Relaxed structures: HfZrS4

In HfZrS4, one Hf atom in 6 was replaced by Nb or Bi. All runs used one cell of 36 atoms, in which the atoms and the lattice relaxed.

Nb substituting for Hf in HfZrS4 (C2/m), 1 in 6, spin-polarized, relaxed in PBE+D3(BJ) (VASP):
{"group": "C2/m", "cell": {"a": 13.028, "b": 10.757, "c": 12.441, "beta": 118.38}, "sites": [["Hf", "2d", 0, 0.5, 0.5], ["Hf", "4g", 0, 0.1683, 0], ["Hf", "4h", 0, 0.1667, 0.5], ["Nb", "2b", 0, 0.5, 0], ["S", "4i", 0.1277, 0, 0.6458], ["S", "4i", 0.1279, 0, 0.145], ["S", "4i", 0.1282, 0.5, 0.9043], ["S", "4i", 0.1288, 0.5, 0.3982], ["S", "8j", 0.1277, 0.3337, 0.6468], ["S", "8j", 0.1279, 0.3379, 0.1436], ["S", "8j", 0.1284, 0.1675, 0.3981], ["S", "8j", 0.1291, 0.1674, 0.8996], ["Zr", "4i", 0.0004, 0, 0.2491], ["Zr", "8j", 0.0003, 0.3338, 0.2491]]}

Bi substituting for Hf in HfZrS4 (C2/m), 1 in 6, relaxed in PBE+D3(BJ) (VASP):
{"group": "C2/m", "cell": {"a": 13.015, "b": 10.984, "c": 12.669, "beta": 119.71}, "sites": [["Bi", "2d", 0, 0.5, 0.5], ["Hf", "2b", 0, 0.5, 0], ["Hf", "4g", 0, 0.1668, 0], ["Hf", "4h", 0, 0.1645, 0.5], ["S", "4i", 0.1262, 0, 0.6479], ["S", "4i", 0.128, 0.5, 0.9005], ["S", "4i", 0.1283, 0, 0.1474], ["S", "4i", 0.1325, 0.5, 0.3846], ["S", "8j", 0.1271, 0.3324, 0.1436], ["S", "8j", 0.1272, 0.1635, 0.9009], ["S", "8j", 0.1288, 0.1668, 0.3998], ["S", "8j", 0.1319, 0.3174, 0.6579], ["Zr", "4i", 0.0021, 0, 0.2496], ["Zr", "8j", 0.0003, 0.3324, 0.751]]}
